Relaxed structures: CoPtNi

Films of CoPtNi with (010) faces were cut to different thicknesses. Each has the bulk's composition, and bare surfaces. Indices refer to the conventional cell of the ordered crystal (Imm2). The in-plane lattice was held at the bulk's, and all atoms relaxed.

The (010) surface of CoPtNi (Imm2), 3.6 Å film, spin-polarized, relaxed in PBE (Quantum ESPRESSO):
6
Lattice="2.6529 0 0 0 7.8741 0 0 0 14.8153" pbc="T T F"
Pt 1.326 6.577 6.512
Co 1.326 1.276 6.634
Ni 1.326 3.958 6.595
Ni 0 0.021 8.22
Co 0 5.213 8.182
Pt 0 2.64 8.303

The (010) surface of CoPtNi (Imm2), 5.4 Å film, spin-polarized, relaxed in PBE (Quantum ESPRESSO):
9
Lattice="2.6529 0 0 0 7.8741 0 0 0 16.6306" pbc="T T F"
Pt 1.326 6.572 6.485
Co 1.326 1.239 6.596
Ni 1.326 4.001 6.606
Ni 0 0.013 8.315
Pt 0 2.615 8.315
Co 0 5.244 8.315
Co 1.326 1.239 10.034
Ni 1.326 4.001 10.025
Pt 1.326 6.572 10.146

The (010) surface of CoPtNi (Imm2), 7.3 Å film, spin-polarized, relaxed in PBE (Quantum ESPRESSO):
12
Lattice="2.6529 0 0 0 7.8741 0 0 0 18.446" pbc="T T F"
Pt 1.326 6.571 6.518
Co 1.326 1.227 6.585
Ni 1.326 4.01 6.584
Ni 0 0.03 8.323
Pt 0 2.617 8.259
Co 0 5.229 8.299
Co 1.326 1.292 10.147
Ni 1.326 3.967 10.123
Pt 1.326 6.554 10.187
Ni 0 0.073 11.862
Pt 0 2.634 11.928
Co 0 5.164 11.861

The (010) surface of CoPtNi (Imm2), 9.1 Å film, spin-polarized, relaxed in PBE (Quantum ESPRESSO):
15
Lattice="2.6529 0 0 0 7.8741 0 0 0 20.2613" pbc="T T F"
Pt 1.326 6.569 6.497
Co 1.326 1.245 6.588
Ni 1.326 3.994 6.579
Ni 0 0.03 8.3
Pt 0 2.622 8.289
Co 0 5.225 8.287
Co 1.326 1.274 10.131
Ni 1.326 3.983 10.131
Pt 1.326 6.555 10.131
Ni 0 0.03 11.961
Pt 0 2.622 11.972
Co 0 5.225 11.974
Co 1.326 1.245 13.673
Ni 1.326 3.994 13.683
Pt 1.326 6.569 13.765
